CaAlGaTe4 (Ama2)

CaAlGaTe4 was built from CaAl2Te4 (Cccm) by replacing 50% of the Al by Ga in an ordered pattern.

Method
r2SCAN: meta-GGA DFT (our DFT code), gave the structure
G0W0@r2SCAN: many-body GW (VASP), at the r2SCAN geometry
PBEsol: plane-wave DFT (our DFT code), relaxed for itself

Computing times, on virtual CPUs of a shared AMD EPYC server
Method | k-points | One run
r2SCAN (our DFT code) | 4×4×2 | 1.9 min on 1 CPU
PBEsol (our DFT code) | 4×4×2 | 54 s on 1 CPU
mBJ (VASP) | 4×4×2 | not given
TASK (VASP) | 4×4×2 | not given
HSE06 (our DFT code) | 2×2×1 | 49 s on 1 CPU
DSH (VASP) | 2×2×1 | not given
G0W0@r2SCAN (VASP) | 2×2×1 | not given
evGW0@PBEsol (VASP) | 2×2×1 | not given
One run is the wall time to compute the 14-atom cell from scratch, at fixed geometry with those k-points, plus any analysis of its bands, orbitals and charges, which differs between methods. One run of DSH (VASP) leaves out the run for its permittivity.

The G0W0@r2SCAN k-mesh misses a band edge, which was reached by a step of 0.12 eV along the r2SCAN bands. Spin-orbit coupling is left out of the properties listed below, though the crystal holds Te.

Structure
The crystal is orthorhombic (Ama2). Its primitive cell in fractional coordinates:
a, b, c = 6.677, 6.677, 11.537 Å; α, β, γ = 90°, 90°, 119.19°
Ga 0.7409 0.263 0
Ga 0.263 0.7409 0.5
Al 0.2591 0.7381 0
Al 0.7381 0.2591 0.5
Ca 0.9985 0.9985 0.25
Ca 0.9985 0.9985 0.75
Te 0.0012 0.5002 0.1759
Te 0.0012 0.5002 0.8241
Te 0.5002 0.0012 0.3241
Te 0.5002 0.0012 0.6759
Te 0.307 0.1565 0
Te 0.6927 0.8427 0
Te 0.1565 0.307 0.5
Te 0.8427 0.6927 0.5

Properties
Property | Method and value
Band gap (eV) | r2SCAN gives 1.12, G0W0@r2SCAN gives 1.81, PBEsol gives 0.62
Formation energy (eV/atom) | r2SCAN gives −0.874, PBEsol gives −0.712
Volume per atom (Å³) | r2SCAN gives 32.07, PBEsol gives 30.30
Bulk modulus (GPa) | PBEsol gives 30

In r2SCAN the gap is indirect; the valence edge is mainly Te p; the conduction edge is mainly Te p and Ga s. The self-consistent evGW0@PBEsol in the program VASP gives a band gap of 1.72 eV.

Stability
At 0 K, r2SCAN finds no imaginary vibration at the zone centre.